Relaxed structures: CSe2

Hydrostatic pressure was applied to CSe2. The atoms and the lattice relaxed at each pressure.

CSe2 (P42/mnm), relaxed in rVV10 (Quantum ESPRESSO):
{"group": "P4_2/mnm", "cell": {"a": 5.483, "c": 5.769}, "sites": [["C", "2a", 0, 0, 0], ["Se", "4f", 0.221, 0.221, 0]]}

CSe2 (P42/mnm), relaxed in optB88-vdW (VASP):
{"group": "P4_2/mnm", "cell": {"a": 5.529, "c": 5.901}, "sites": [["C", "2a", 0, 0, 0], ["Se", "4f", 0.2186, 0.2186, 0]]}

CSe2 (P42/mnm), relaxed in SCAN+rVV10 (VASP):
{"group": "P4_2/mnm", "cell": {"a": 5.588, "c": 5.78}, "sites": [["C", "2a", 0, 0, 0], ["Se", "4f", 0.2141, 0.2141, 0]]}

CSe2 (P42/mnm), at 1.5 GPa, relaxed in r2SCAN+rVV10 (our DFT code):
{"group": "P4_2/mnm", "cell": {"a": 5.183, "c": 5.758}, "sites": [["C", "2a", 0, 0, 0], ["Se", "4f", 0.2303, 0.2303, 0]]}

CSe2 (P42/mnm), at 1.5 GPa, relaxed in rVV10 (Quantum ESPRESSO):
{"group": "P4_2/mnm", "cell": {"a": 5.178, "c": 5.72}, "sites": [["C", "2a", 0, 0, 0], ["Se", "4f", 0.2336, 0.2336, 0]]}

CSe2 (P42/mnm), at 1.5 GPa, relaxed in optB88-vdW (VASP):
{"group": "P4_2/mnm", "cell": {"a": 5.197, "c": 5.777}, "sites": [["C", "2a", 0, 0, 0], ["Se", "4f", 0.2321, 0.2321, 0]]}

CSe2 (P42/mnm), at 1.5 GPa, relaxed in SCAN+rVV10 (VASP):
{"group": "P4_2/mnm", "cell": {"a": 5.196, "c": 5.733}, "sites": [["C", "2a", 0, 0, 0], ["Se", "4f", 0.2298, 0.2298, 0]]}

CSe2 (P42/mnm), at 1.5 GPa, relaxed in LDA (CP2K):
{"group": "P4_2/mnm", "cell": {"a": 5.112, "c": 5.453}, "sites": [["C", "2a", 0, 0, 0], ["Se", "4f", 0.2333, 0.2333, 0]]}

CSe2 (P42/mnm), at 3 GPa, relaxed in r2SCAN+rVV10 (our DFT code):
{"group": "P4_2/mnm", "cell": {"a": 5.031, "c": 5.644}, "sites": [["C", "2a", 0, 0, 0], ["Se", "4f", 0.2369, 0.2369, 0]]}

CSe2 (P42/mnm), at 3 GPa, relaxed in rVV10 (Quantum ESPRESSO):
{"group": "P4_2/mnm", "cell": {"a": 5.039, "c": 5.62}, "sites": [["C", "2a", 0, 0, 0], ["Se", "4f", 0.2398, 0.2398, 0]]}

CSe2 (P42/mnm), at 3 GPa, relaxed in optB88-vdW (VASP):
{"group": "P4_2/mnm", "cell": {"a": 5.049, "c": 5.648}, "sites": [["C", "2a", 0, 0, 0], ["Se", "4f", 0.2386, 0.2386, 0]]}

CSe2 (P42/mnm), at 3 GPa, relaxed in SCAN+rVV10 (VASP):
{"group": "P4_2/mnm", "cell": {"a": 5.038, "c": 5.633}, "sites": [["C", "2a", 0, 0, 0], ["Se", "4f", 0.2367, 0.2367, 0]]}

CSe2 (P42/mnm), at 3 GPa, relaxed in LDA (CP2K):
{"group": "P4_2/mnm", "cell": {"a": 4.957, "c": 5.39}, "sites": [["C", "2a", 0, 0, 0], ["Se", "4f", 0.2403, 0.2403, 0]]}

CSe2 (P42/mnm), at 4.5 GPa, relaxed in r2SCAN+rVV10 (our DFT code):
{"group": "P4_2/mnm", "cell": {"a": 4.932, "c": 5.547}, "sites": [["C", "2a", 0, 0, 0], ["Se", "4f", 0.2413, 0.2413, 0]]}

CSe2 (P42/mnm), at 4.5 GPa, relaxed in rVV10 (Quantum ESPRESSO):
{"group": "P4_2/mnm", "cell": {"a": 4.945, "c": 5.534}, "sites": [["C", "2a", 0, 0, 0], ["Se", "4f", 0.244, 0.244, 0]]}

CSe2 (P42/mnm), at 4.5 GPa, relaxed in optB88-vdW (VASP):
{"group": "P4_2/mnm", "cell": {"a": 4.951, "c": 5.544}, "sites": [["C", "2a", 0, 0, 0], ["Se", "4f", 0.243, 0.243, 0]]}

CSe2 (P42/mnm), at 4.5 GPa, relaxed in SCAN+rVV10 (VASP):
{"group": "P4_2/mnm", "cell": {"a": 4.947, "c": 5.533}, "sites": [["C", "2a", 0, 0, 0], ["Se", "4f", 0.2408, 0.2408, 0]]}

CSe2 (P42/mnm), at 4.5 GPa, relaxed in LDA (CP2K):
{"group": "P4_2/mnm", "cell": {"a": 4.862, "c": 5.316}, "sites": [["C", "2a", 0, 0, 0], ["Se", "4f", 0.2448, 0.2448, 0]]}

CSe2 (P42/mnm), at 6 GPa, relaxed in r2SCAN+rVV10 (our DFT code):
{"group": "P4_2/mnm", "cell": {"a": 4.859, "c": 5.465}, "sites": [["C", "2a", 0, 0, 0], ["Se", "4f", 0.2447, 0.2447, 0]]}

CSe2 (P42/mnm), at 6 GPa, relaxed in rVV10 (Quantum ESPRESSO):
{"group": "P4_2/mnm", "cell": {"a": 4.878, "c": 5.453}, "sites": [["C", "2a", 0, 0, 0], ["Se", "4f", 0.2471, 0.2471, 0]]}

CSe2 (P42/mnm), at 6 GPa, relaxed in optB88-vdW (VASP):
{"group": "P4_2/mnm", "cell": {"a": 4.878, "c": 5.457}, "sites": [["C", "2a", 0, 0, 0], ["Se", "4f", 0.2464, 0.2464, 0]]}

CSe2 (P42/mnm), at 6 GPa, relaxed in SCAN+rVV10 (VASP):
{"group": "P4_2/mnm", "cell": {"a": 4.866, "c": 5.461}, "sites": [["C", "2a", 0, 0, 0], ["Se", "4f", 0.2446, 0.2446, 0]]}

CSe2 (P42/mnm), at 6 GPa, relaxed in LDA (CP2K):
{"group": "P4_2/mnm", "cell": {"a": 4.792, "c": 5.247}, "sites": [["C", "2a", 0, 0, 0], ["Se", "4f", 0.2481, 0.2481, 0]]}
